Relaxed structures: BaLa2RuO6

In BaLa2RuO6, one La atom in 8 was replaced by Eu, Lu or Hf. All runs used one cell of 40 atoms, in which the atoms and the lattice relaxed.

BaLa2RuO6 (R-3), spin-polarized, relaxed in PBEsol:
{"group": "R-3", "cell": {"a": 6.247, "c": 13.798}, "sites": [["Ba", "3b", 0, 0, 0.5], ["La", "6c", 0, 0, 0.2191], ["O", "18f", 0.004, 0.7385, 0.0832], ["Ru", "3a", 0, 0, 0]]}

BaLa2RuO6 (R-3), spin-polarized, relaxed in HISS:
{"group": "R-3", "cell": {"a": 6.24, "c": 14.028}, "sites": [["Ba", "3b", 0, 0, 0.5], ["La", "6c", 0, 0, 0.22], ["O", "18f", 0.0019, 0.7399, 0.0829], ["Ru", "3a", 0, 0, 0]]}

Eu substituting for La in BaLa2RuO6 (R-3), 1 in 8, spin-polarized, relaxed in PBEsol:
{"group": "R3", "cell": {"a": 12.46, "c": 13.807}, "sites": [["Ba", "3a", 0, 0, 0.5141], ["Ba", "9b", 0.0016, 0.4999, 0.4953], ["Eu", "3a", 0, 0, 0.7918], ["La", "3a", 0, 0, 0.2273], ["La", "9b", 0.1664, 0.8328, 0.1115], ["La", "9b", 0.1666, 0.8315, 0.5499], ["O", "9b", 0.0017, 0.3686, 0.9168], ["O", "9b", 0.0049, 0.8707, 0.9203], ["O", "9b", 0.032, 0.8294, 0.2495], ["O", "9b", 0.0346, 0.6992, 0.4142], ["O", "9b", 0.0366, 0.1981, 0.4163], ["O", "9b", 0.1306, 0.0022, 0.0867], ["O", "9b", 0.1637, 0.7029, 0.2469], ["O", "9b", 0.1706, 0.4666, 0.4152], ["Ru", "3a", 0, 0, 0.0024], ["Ru", "9b", 0.001, 0.5012, 0.9989]]}

Eu substituting for La in BaLa2RuO6 (R-3), 1 in 8, spin-polarized, relaxed in HISS:
{"group": "R3", "cell": {"a": 12.449, "c": 14.022}, "sites": [["Ba", "3a", 0, 0, 0.5108], ["Ba", "9b", 0.0007, 0.4989, 0.4963], ["Eu", "3a", 0, 0, 0.7934], ["La", "3a", 0, 0, 0.2245], ["La", "9b", 0.1664, 0.8307, 0.5514], ["La", "9b", 0.1666, 0.8327, 0.1112], ["O", "9b", 0.0052, 0.8724, 0.9186], ["O", "9b", 0.0347, 0.6992, 0.4132], ["O", "9b", 0.0349, 0.8315, 0.2503], ["O", "9b", 0.0359, 0.3341, 0.2517], ["O", "9b", 0.0389, 0.204, 0.4173], ["O", "9b", 0.1307, 0.0017, 0.085], ["O", "9b", 0.1631, 0.703, 0.246], ["O", "9b", 0.1768, 0.4715, 0.416], ["Ru", "3a", 0, 0, 0.0027], ["Ru", "9b", 0.166, 0.8314, 0.3324]]}

Lu substituting for La in BaLa2RuO6 (R-3), 1 in 8, spin-polarized, relaxed in PBEsol:
{"group": "R3", "cell": {"a": 12.412, "c": 13.788}, "sites": [["Ba", "3a", 0, 0, 0.5312], ["Ba", "9b", 0.003, 0.4977, 0.4914], ["La", "3a", 0, 0, 0.2313], ["La", "9b", 0.1665, 0.8266, 0.5473], ["La", "9b", 0.1668, 0.831, 0.1087], ["Lu", "3a", 0, 0, 0.8033], ["O", "9b", 0.0104, 0.875, 0.9206], ["O", "9b", 0.0299, 0.827, 0.2507], ["O", "9b", 0.0325, 0.6941, 0.4109], ["O", "9b", 0.035, 0.3354, 0.2524], ["O", "9b", 0.0397, 0.2011, 0.4176], ["O", "9b", 0.1317, 0.0017, 0.0895], ["O", "9b", 0.1577, 0.7009, 0.2422], ["O", "9b", 0.1835, 0.0403, 0.7464], ["Ru", "3a", 0, 0, 0.008], ["Ru", "9b", 0.1647, 0.8301, 0.3311]]}

Lu substituting for La in BaLa2RuO6 (R-3), 1 in 8, spin-polarized, relaxed in HISS:
{"group": "R3", "cell": {"a": 12.405, "c": 14.034}, "sites": [["Ba", "3a", 0, 0, 0.522], ["Ba", "9b", 0.0026, 0.4983, 0.4935], ["La", "3a", 0, 0, 0.227], ["La", "9b", 0.1667, 0.8279, 0.5502], ["La", "9b", 0.167, 0.8321, 0.1093], ["Lu", "3a", 0, 0, 0.8006], ["O", "9b", 0.0086, 0.8756, 0.919], ["O", "9b", 0.0331, 0.6961, 0.4105], ["O", "9b", 0.0341, 0.8306, 0.2507], ["O", "9b", 0.0365, 0.336, 0.2536], ["O", "9b", 0.0412, 0.2065, 0.4188], ["O", "9b", 0.1314, 0.0021, 0.0864], ["O", "9b", 0.1592, 0.702, 0.2428], ["O", "9b", 0.1863, 0.0409, 0.7485], ["Ru", "3a", 0, 0, 0.0051], ["Ru", "9b", 0.1653, 0.8294, 0.3317]]}

Hf substituting for La in BaLa2RuO6 (R-3), 1 in 8, spin-polarized, relaxed in PBEsol:
{"group": "R3", "cell": {"a": 12.382, "c": 13.783}, "sites": [["Ba", "3a", 0, 0, 0.5519], ["Ba", "9b", 0.0009, 0.4945, 0.4889], ["Hf", "3a", 0, 0, 0.8105], ["La", "3a", 0, 0, 0.2373], ["La", "9b", 0.1666, 0.8256, 0.5439], ["La", "9b", 0.1684, 0.8284, 0.1066], ["O", "9b", 0.002, 0.1313, 0.0913], ["O", "9b", 0.0131, 0.8779, 0.9176], ["O", "9b", 0.0266, 0.8246, 0.2532], ["O", "9b", 0.0318, 0.6902, 0.4092], ["O", "9b", 0.0377, 0.3391, 0.2529], ["O", "9b", 0.0411, 0.2011, 0.4184], ["O", "9b", 0.1532, 0.6987, 0.2392], ["O", "9b", 0.1663, 0.0386, 0.7451], ["Ru", "3a", 0, 0, 0.0096], ["Ru", "9b", 0.1632, 0.8274, 0.3305]]}
